Relaxed structures: CaLaIrCu

In CaLaIrCu, every Ir atom was replaced by Zn, Pt or Au. Each began in the structure of CaLaIrCu, and the atoms and the lattice relaxed within its symmetry.

CaLaIrCu (P3m1), relaxed in PBEsol (our DFT code):
{"group": "P3m1", "cell": {"a": 4.662, "c": 5.028}, "sites": [["Ca", "1a", 0, 0, 0.9997], ["Cu", "1c", "2/3", "1/3", 0.7528], ["Ir", "1c", "2/3", "1/3", 0.2481], ["La", "1b", "1/3", "2/3", 0.4616]]}

CaLaIrCu (P3m1), relaxed in LDA (GPAW):
{"group": "P3m1", "cell": {"a": 4.611, "c": 4.983}, "sites": [["Ca", "1a", 0, 0, 0.9997], ["Cu", "1c", "2/3", "1/3", 0.7521], ["Ir", "1c", "2/3", "1/3", 0.2463], ["La", "1b", "1/3", "2/3", 0.4641]]}

CaLaIrCu (P3m1), relaxed in optPBE-vdW (VASP):
{"group": "P3m1", "cell": {"a": 4.723, "c": 5.175}, "sites": [["Ca", "1a", 0, 0, 0.0025], ["Cu", "1c", "2/3", "1/3", 0.752], ["Ir", "1c", "2/3", "1/3", 0.2447], ["La", "1b", "1/3", "2/3", 0.463]]}

CaLaIrCu (P3m1), relaxed in r2SCAN+SOC (our DFT code):
{"group": "P3m1", "cell": {"a": 4.734, "c": 5.032}, "sites": [["Ca", "1a", 0, 0, 0.9998], ["Cu", "1c", "2/3", "1/3", 0.7543], ["Ir", "1c", "2/3", "1/3", 0.2496], ["La", "1b", "1/3", "2/3", 0.4585]]}

CaLaIrCu (P3m1), relaxed in HSE06 (our DFT code):
{"group": "P3m1", "cell": {"a": 4.713, "c": 5.15}, "sites": [["Ca", "1a", 0, 0, 0.0023], ["Cu", "1c", "2/3", "1/3", 0.7548], ["Ir", "1c", "2/3", "1/3", 0.2506], ["La", "1b", "1/3", "2/3", 0.4545]]}

CaLaIrCu (P3m1), relaxed in HSE03+SOC (our DFT code):
{"group": "P3m1", "cell": {"a": 4.727, "c": 5.129}, "sites": [["Ca", "1a", 0, 0, 0.0026], ["Cu", "1c", "2/3", "1/3", 0.754], ["Ir", "1c", "2/3", "1/3", 0.2495], ["La", "1b", "1/3", "2/3", 0.4561]]}

CaLaIrCu (P3m1), relaxed in vdW-DF-C09 (SIESTA):
{"group": "P3m1", "cell": {"a": 4.636, "c": 5.036}, "sites": [["Ca", "1a", 0, 0, 0.9988], ["Cu", "1c", "2/3", "1/3", 0.7522], ["Ir", "1c", "2/3", "1/3", 0.2449], ["La", "1b", "1/3", "2/3", 0.4662]]}

CaLaZnCu (P3m1), relaxed in PBEsol (our DFT code):
{"group": "P3m1", "cell": {"a": 5.031, "c": 4.62}, "sites": [["Ca", "1a", 0, 0, 0.9846], ["Cu", "1c", "2/3", "1/3", 0.7358], ["La", "1b", "1/3", "2/3", 0.5104], ["Zn", "1c", "2/3", "1/3", 0.2314]]}

CaLaZnCu (P3m1), relaxed in LDA (GPAW):
{"group": "P3m1", "cell": {"a": 4.962, "c": 4.557}, "sites": [["Ca", "1a", 0, 0, 0.984], ["Cu", "1c", "2/3", "1/3", 0.7364], ["La", "1b", "1/3", "2/3", 0.51], ["Zn", "1c", "2/3", "1/3", 0.2318]]}

CaLaZnCu (P3m1), relaxed in optPBE-vdW (VASP):
{"group": "P3m1", "cell": {"a": 5.112, "c": 4.736}, "sites": [["Ca", "1a", 0, 0, 0.9856], ["Cu", "1c", "2/3", "1/3", 0.7369], ["La", "1b", "1/3", "2/3", 0.5079], ["Zn", "1c", "2/3", "1/3", 0.2318]]}

CaLaZnCu (P3m1), relaxed in r2SCAN+SOC (our DFT code):
{"group": "P3m1", "cell": {"a": 5.114, "c": 4.632}, "sites": [["Ca", "1a", 0, 0, 0.9845], ["Cu", "1c", "2/3", "1/3", 0.7372], ["La", "1b", "1/3", "2/3", 0.509], ["Zn", "1c", "2/3", "1/3", 0.2316]]}

CaLaZnCu (P3m1), relaxed in HSE06 (our DFT code):
{"group": "P3m1", "cell": {"a": 5.176, "c": 4.68}, "sites": [["Ca", "1a", 0, 0, 0.9842], ["Cu", "1c", "2/3", "1/3", 0.7395], ["La", "1b", "1/3", "2/3", 0.5036], ["Zn", "1c", "2/3", "1/3", 0.2349]]}

CaLaZnCu (P3m1), relaxed in HSE03+SOC (our DFT code):
{"group": "P3m1", "cell": {"a": 5.171, "c": 4.69}, "sites": [["Ca", "1a", 0, 0, 0.9846], ["Cu", "1c", "2/3", "1/3", 0.7388], ["La", "1b", "1/3", "2/3", 0.5043], ["Zn", "1c", "2/3", "1/3", 0.2344]]}

CaLaZnCu (P3m1), relaxed in vdW-DF-C09 (SIESTA):
{"group": "P3m1", "cell": {"a": 4.991, "c": 4.635}, "sites": [["Ca", "1a", 0, 0, 0.9853], ["Cu", "1c", "2/3", "1/3", 0.7366], ["La", "1b", "1/3", "2/3", 0.5097], ["Zn", "1c", "2/3", "1/3", 0.2305]]}

CaLaPtCu (P3m1), relaxed in PBEsol (our DFT code):
{"group": "P3m1", "cell": {"a": 4.698, "c": 5.105}, "sites": [["Ca", "1a", 0, 0, 0.0008], ["Cu", "1c", "2/3", "1/3", 0.747], ["La", "1b", "1/3", "2/3", 0.4767], ["Pt", "1c", "2/3", "1/3", 0.2378]]}

CaLaPtCu (P3m1), relaxed in LDA (GPAW):
{"group": "P3m1", "cell": {"a": 4.646, "c": 5.056}, "sites": [["Ca", "1a", 0, 0, 0.0009], ["Cu", "1c", "2/3", "1/3", 0.7459], ["La", "1b", "1/3", "2/3", 0.4793], ["Pt", "1c", "2/3", "1/3", 0.236]]}

CaLaPtCu (P3m1), relaxed in optPBE-vdW (VASP):
{"group": "P3m1", "cell": {"a": 4.75, "c": 5.279}, "sites": [["Ca", "1a", 0, 0, 0.0011], ["Cu", "1c", "2/3", "1/3", 0.7487], ["La", "1b", "1/3", "2/3", 0.4758], ["Pt", "1c", "2/3", "1/3", 0.2365]]}

CaLaPtCu (P3m1), relaxed in r2SCAN+SOC (our DFT code):
{"group": "P3m1", "cell": {"a": 4.763, "c": 5.118}, "sites": [["Ca", "1a", 0, 0, 0.0031], ["Cu", "1c", "2/3", "1/3", 0.7475], ["La", "1b", "1/3", "2/3", 0.4748], ["Pt", "1c", "2/3", "1/3", 0.2368]]}

CaLaPtCu (P3m1), relaxed in HSE06 (our DFT code):
{"group": "P3m1", "cell": {"a": 4.782, "c": 5.192}, "sites": [["Ca", "1a", 0, 0, 0.0015], ["Cu", "1c", "2/3", "1/3", 0.7518], ["La", "1b", "1/3", "2/3", 0.4658], ["Pt", "1c", "2/3", "1/3", 0.243]]}

CaLaPtCu (P3m1), relaxed in HSE03+SOC (our DFT code):
{"group": "P3m1", "cell": {"a": 4.786, "c": 5.176}, "sites": [["Ca", "1a", 0, 0, 0.0022], ["Cu", "1c", "2/3", "1/3", 0.7514], ["La", "1b", "1/3", "2/3", 0.4656], ["Pt", "1c", "2/3", "1/3", 0.243]]}

CaLaPtCu (P3m1), relaxed in vdW-DF-C09 (SIESTA):
{"group": "P3m1", "cell": {"a": 4.682, "c": 5.099}, "sites": [["Ca", "1a", 0, 0, 0.0004], ["Cu", "1c", "2/3", "1/3", 0.7463], ["La", "1b", "1/3", "2/3", 0.4803], ["Pt", "1c", "2/3", "1/3", 0.2351]]}

CaLaAuCu (P3m1), relaxed in PBEsol (our DFT code) (doubtful: two programs disagree under PBEsol):
{"group": "P3m1", "cell": {"a": 4.854, "c": 5.044}, "sites": [["Au", "1c", "2/3", "1/3", 0.2295], ["Ca", "1a", 0, 0, 0.9979], ["Cu", "1c", "2/3", "1/3", 0.7346], ["La", "1b", "1/3", "2/3", 0.5002]]}

CaLaAuCu (P3m1), relaxed in LDA (GPAW):
{"group": "P3m1", "cell": {"a": 4.791, "c": 5.015}, "sites": [["Au", "1c", "2/3", "1/3", 0.2281], ["Ca", "1a", 0, 0, 0.9984], ["Cu", "1c", "2/3", "1/3", 0.7337], ["La", "1b", "1/3", "2/3", 0.502]]}

CaLaAuCu (P3m1), relaxed in optPBE-vdW (VASP):
{"group": "P3m1", "cell": {"a": 4.91, "c": 5.217}, "sites": [["Au", "1c", "2/3", "1/3", 0.2293], ["Ca", "1a", 0, 0, 0.9975], ["Cu", "1c", "2/3", "1/3", 0.7364], ["La", "1b", "1/3", "2/3", 0.499]]}

CaLaAuCu (P3m1), relaxed in r2SCAN+SOC (our DFT code):
{"group": "P3m1", "cell": {"a": 4.924, "c": 5.042}, "sites": [["Au", "1c", "2/3", "1/3", 0.2276], ["Ca", "1a", 0, 0, 0.0025], ["Cu", "1c", "2/3", "1/3", 0.7343], ["La", "1b", "1/3", "2/3", 0.4979]]}

CaLaAuCu (P3m1), relaxed in HSE06 (our DFT code):
{"group": "P3m1", "cell": {"a": 4.983, "c": 5.092}, "sites": [["Au", "1c", "2/3", "1/3", 0.234], ["Ca", "1a", 0, 0, 0.999], ["Cu", "1c", "2/3", "1/3", 0.7384], ["La", "1b", "1/3", "2/3", 0.4909]]}

CaLaAuCu (P3m1), relaxed in HSE03+SOC (our DFT code):
{"group": "P3m1", "cell": {"a": 4.971, "c": 5.088}, "sites": [["Au", "1c", "2/3", "1/3", 0.2346], ["Ca", "1a", 0, 0, 0], ["Cu", "1c", "2/3", "1/3", 0.7394], ["La", "1b", "1/3", "2/3", 0.4883]]}

CaLaAuCu (P3m1), relaxed in vdW-DF-C09 (SIESTA):
{"group": "P3m1", "cell": {"a": 4.824, "c": 5.06}, "sites": [["Au", "1c", "2/3", "1/3", 0.2266], ["Ca", "1a", 0, 0, 0.9976], ["Cu", "1c", "2/3", "1/3", 0.7332], ["La", "1b", "1/3", "2/3", 0.5048]]}

CaLaAuCu (P3m1), held on the lattice of CaLaIrCu, relaxed in r2SCAN (our DFT code):
{"group": "P3m1", "cell": {"a": 4.722, "c": 5.053}, "sites": [["Au", "1c", "2/3", "1/3", 0.223], ["Ca", "1a", 0, 0, 0.9992], ["Cu", "1c", "2/3", "1/3", 0.731], ["La", "1b", "1/3", "2/3", 0.509]]}

CaLaAuCu (P3m1), held on the lattice of CaLaIrCu, relaxed in PBEsol (our DFT code):
{"group": "P3m1", "cell": {"a": 4.662, "c": 5.028}, "sites": [["Au", "1c", "2/3", "1/3", 0.2259], ["Ca", "1a", 0, 0, 0.9959], ["Cu", "1c", "2/3", "1/3", 0.7327], ["La", "1b", "1/3", "2/3", 0.5077]]}

CaLaAuCu (P3m1), held on the lattice of CaLaIrCu, relaxed in LDA (GPAW):
{"group": "P3m1", "cell": {"a": 4.61, "c": 4.983}, "sites": [["Au", "1c", "2/3", "1/3", 0.2244], ["Ca", "1a", 0, 0, 0.9963], ["Cu", "1c", "2/3", "1/3", 0.7314], ["La", "1b", "1/3", "2/3", 0.5101]]}

CaLaAuCu (P3m1), held on the lattice of CaLaIrCu, relaxed in optPBE-vdW (VASP):
{"group": "P3m1", "cell": {"a": 4.723, "c": 5.175}, "sites": [["Au", "1c", "2/3", "1/3", 0.2254], ["Ca", "1a", 0, 0, 0.9961], ["Cu", "1c", "2/3", "1/3", 0.7342], ["La", "1b", "1/3", "2/3", 0.5065]]}

CaLaAuCu (P3m1), held on the lattice of CaLaIrCu, relaxed in r2SCAN+SOC (our DFT code):
{"group": "P3m1", "cell": {"a": 4.734, "c": 5.032}, "sites": [["Au", "1c", "2/3", "1/3", 0.2236], ["Ca", "1a", 0, 0, 0.0007], ["Cu", "1c", "2/3", "1/3", 0.732], ["La", "1b", "1/3", "2/3", 0.5059]]}

CaLaAuCu (P3m1), held on the lattice of CaLaIrCu, relaxed in HSE06 (our DFT code):
{"group": "P3m1", "cell": {"a": 4.713, "c": 5.151}, "sites": [["Au", "1c", "2/3", "1/3", 0.2251], ["Ca", "1a", 0, 0, 0.9999], ["Cu", "1c", "2/3", "1/3", 0.7325], ["La", "1b", "1/3", "2/3", 0.5047]]}

CaLaAuCu (P3m1), held on the lattice of CaLaIrCu, relaxed in HSE03+SOC (our DFT code):
{"group": "P3m1", "cell": {"a": 4.727, "c": 5.129}, "sites": [["Au", "1c", "2/3", "1/3", 0.2278], ["Ca", "1a", 0, 0, 0.9998], ["Cu", "1c", "2/3", "1/3", 0.7355], ["La", "1b", "1/3", "2/3", 0.4991]]}

CaLaAuCu (P3m1), held on the lattice of CaLaIrCu, relaxed in vdW-DF-C09 (SIESTA):
{"group": "P3m1", "cell": {"a": 4.636, "c": 5.036}, "sites": [["Au", "1c", "2/3", "1/3", 0.2232], ["Ca", "1a", 0, 0, 0.9958], ["Cu", "1c", "2/3", "1/3", 0.7311], ["La", "1b", "1/3", "2/3", 0.5121]]}
